Relaxed structures: Cu2HgSiTe4

In Cu2HgSiTe4, one Cu atom in 8 was replaced by Nb, Ru or Ir. All runs used one cell of 32 atoms, in which the atoms and the lattice relaxed.

Nb substituting for Cu in Cu2HgSiTe4 (I-42m), 1 in 8, spin-polarized, relaxed in r2SCAN:
{"group": "I-4", "cell": {"a": 8.805, "c": 23.718}, "sites": [["Cu", "2a", 0, 0, 0], ["Cu", "2b", 0, 0, 0.5], ["Cu", "2c", 0, 0.5, 0.25], ["Cu", "4e", 0, 0, 0.255], ["Cu", "4f", 0, 0.5, 0.5014], ["Hg", "8g", 0.2425, 0.7511, 0.3794], ["Nb", "2d", 0, 0.5, 0.75], ["Si", "8g", 0.2459, 0.2527, 0.3765], ["Te", "8g", 0.0174, 0.239, 0.8091], ["Te", "8g", 0.0208, 0.2526, 0.3079], ["Te", "8g", 0.0211, 0.7486, 0.0556], ["Te", "8g", 0.024, 0.7508, 0.5568]]}

Nb substituting for Cu in Cu2HgSiTe4 (I-42m), 1 in 8, spin-polarized, relaxed in PBEsol:
{"group": "I-4", "cell": {"a": 8.704, "c": 23.606}, "sites": [["Cu", "2a", 0, 0, 0], ["Cu", "2b", 0, 0, 0.5], ["Cu", "2c", 0, 0.5, 0.25], ["Cu", "4e", 0, 0, 0.2544], ["Cu", "4f", 0, 0.5, 0.5017], ["Hg", "8g", 0.2415, 0.7514, 0.3788], ["Nb", "2d", 0, 0.5, 0.75], ["Si", "8g", 0.2466, 0.253, 0.3767], ["Te", "8g", 0.0142, 0.2398, 0.8087], ["Te", "8g", 0.0183, 0.7483, 0.0549], ["Te", "8g", 0.0197, 0.2524, 0.3071], ["Te", "8g", 0.0216, 0.7509, 0.5563]]}

Ru substituting for Cu in Cu2HgSiTe4 (I-42m), 1 in 8, relaxed in r2SCAN:
{"group": "I-4", "cell": {"a": 8.786, "c": 23.315}, "sites": [["Cu", "2a", 0, 0, 0], ["Cu", "2b", 0, 0, 0.5], ["Cu", "2c", 0, 0.5, 0.25], ["Cu", "4e", 0, 0, 0.2533], ["Cu", "4f", 0, 0.5, 0.0007], ["Hg", "8g", 0.2481, 0.7482, 0.8761], ["Ru", "2d", 0, 0.5, 0.75], ["Si", "8g", 0.2486, 0.2502, 0.8738], ["Te", "8g", 0.016, 0.2479, 0.8033], ["Te", "8g", 0.0202, 0.2517, 0.3077], ["Te", "8g", 0.0219, 0.7514, 0.0577], ["Te", "8g", 0.0229, 0.749, 0.5573]]}

Ru substituting for Cu in Cu2HgSiTe4 (I-42m), 1 in 8, relaxed in PBEsol:
{"group": "I-4", "cell": {"a": 8.705, "c": 23.169}, "sites": [["Cu", "2a", 0, 0, 0], ["Cu", "2b", 0, 0, 0.5], ["Cu", "2c", 0, 0.5, 0.25], ["Cu", "4e", 0, 0, 0.2534], ["Cu", "4f", 0, 0.5, 0.0005], ["Hg", "8g", 0.2482, 0.2504, 0.6236], ["Ru", "2d", 0, 0.5, 0.75], ["Si", "8g", 0.2476, 0.2499, 0.8737], ["Te", "8g", 0.0128, 0.2477, 0.8031], ["Te", "8g", 0.0188, 0.2518, 0.3071], ["Te", "8g", 0.0201, 0.7511, 0.0569], ["Te", "8g", 0.0216, 0.7492, 0.5566]]}

Ir substituting for Cu in Cu2HgSiTe4 (I-42m), 1 in 8, spin-polarized, relaxed in r2SCAN:
{"group": "I-4", "cell": {"a": 8.726, "c": 23.643}, "sites": [["Cu", "2a", 0, 0, 0], ["Cu", "2b", 0, 0, 0.5], ["Cu", "2c", 0, 0.5, 0.25], ["Cu", "4e", 0, 0, 0.2517], ["Cu", "4f", 0, 0.5, 0.5005], ["Hg", "8g", 0.2481, 0.7484, 0.3761], ["Ir", "2d", 0, 0.5, 0.75], ["Si", "8g", 0.2482, 0.2505, 0.8747], ["Te", "8g", 0.0149, 0.2492, 0.8057], ["Te", "8g", 0.0208, 0.7498, 0.5578], ["Te", "8g", 0.0221, 0.251, 0.3075], ["Te", "8g", 0.0226, 0.7499, 0.0569]]}

Ir substituting for Cu in Cu2HgSiTe4 (I-42m), 1 in 8, spin-polarized, relaxed in PBEsol (doubtful):
{"group": "I-4", "cell": {"a": 8.653, "c": 23.48}, "sites": [["Cu", "2a", 0, 0, 0], ["Cu", "2b", 0, 0, 0.5], ["Cu", "2c", 0, 0.5, 0.25], ["Cu", "4e", 0, 0, 0.2518], ["Cu", "4f", 0, 0.5, 0.5008], ["Hg", "8g", 0.2462, 0.7484, 0.3764], ["Ir", "2d", 0, 0.5, 0.75], ["Si", "8g", 0.2476, 0.2501, 0.8747], ["Te", "8g", 0.0118, 0.2485, 0.8055], ["Te", "8g", 0.0193, 0.7499, 0.5572], ["Te", "8g", 0.0208, 0.7496, 0.0561], ["Te", "8g", 0.0209, 0.2511, 0.3068]]}

Ir substituting for Cu in Cu2HgSiTe4 (I-42m), 1 in 8, spin-polarized, relaxed in r2SCAN+rVV10:
{"group": "I-4", "cell": {"a": 8.681, "c": 23.486}, "sites": [["Cu", "2a", 0, 0, 0], ["Cu", "2b", 0, 0, 0.5], ["Cu", "2c", 0, 0.5, 0.25], ["Cu", "4e", 0, 0, 0.2518], ["Cu", "4f", 0, 0.5, 0.5006], ["Hg", "8g", 0.248, 0.7486, 0.3762], ["Ir", "2d", 0, 0.5, 0.75], ["Si", "8g", 0.248, 0.2502, 0.8746], ["Te", "8g", 0.0142, 0.2484, 0.8057], ["Te", "8g", 0.0205, 0.7498, 0.5576], ["Te", "8g", 0.0216, 0.2511, 0.3074], ["Te", "8g", 0.022, 0.7498, 0.0567]]}
